Relaxed structures: PbAl2TiO6

Hydrostatic pressure was applied to PbAl2TiO6. The atoms and the lattice relaxed at each pressure.

PbAl2TiO6 (P4/mmm), unstable to distortion according to a learned potential, relaxed in PBE (VASP):
{"group": "P4/mmm", "cell": {"a": 3.708, "c": 7.468}, "sites": [["Al", "2g", 0, 0, 0.2587], ["O", "1a", 0, 0, 0], ["O", "1b", 0, 0, 0.5], ["O", "4i", 0, 0.5, 0.2882], ["Pb", "1c", 0.5, 0.5, 0], ["Ti", "1d", 0.5, 0.5, 0.5]]}

PbAl2TiO6 (P4/mmm), at 2.5 GPa, relaxed in PBE (VASP):
{"group": "P4/mmm", "cell": {"a": 3.693, "c": 7.43}, "sites": [["Al", "2g", 0, 0, 0.2581], ["O", "1a", 0, 0, 0], ["O", "1b", 0, 0, 0.5], ["O", "4i", 0, 0.5, 0.2879], ["Pb", "1c", 0.5, 0.5, 0], ["Ti", "1d", 0.5, 0.5, 0.5]]}

PbAl2TiO6 (P4/mmm), at 5 GPa, relaxed in PBE (VASP):
{"group": "P4/mmm", "cell": {"a": 3.679, "c": 7.395}, "sites": [["Al", "2g", 0, 0, 0.2576], ["O", "1a", 0, 0, 0], ["O", "1b", 0, 0, 0.5], ["O", "4i", 0, 0.5, 0.2877], ["Pb", "1c", 0.5, 0.5, 0], ["Ti", "1d", 0.5, 0.5, 0.5]]}

PbAl2TiO6 (P4/mmm), at 10 GPa, relaxed in PBE (VASP):
{"group": "P4/mmm", "cell": {"a": 3.652, "c": 7.332}, "sites": [["Al", "2g", 0, 0, 0.2568], ["O", "1a", 0, 0, 0], ["O", "1b", 0, 0, 0.5], ["O", "4i", 0, 0.5, 0.2873], ["Pb", "1c", 0.5, 0.5, 0], ["Ti", "1d", 0.5, 0.5, 0.5]]}
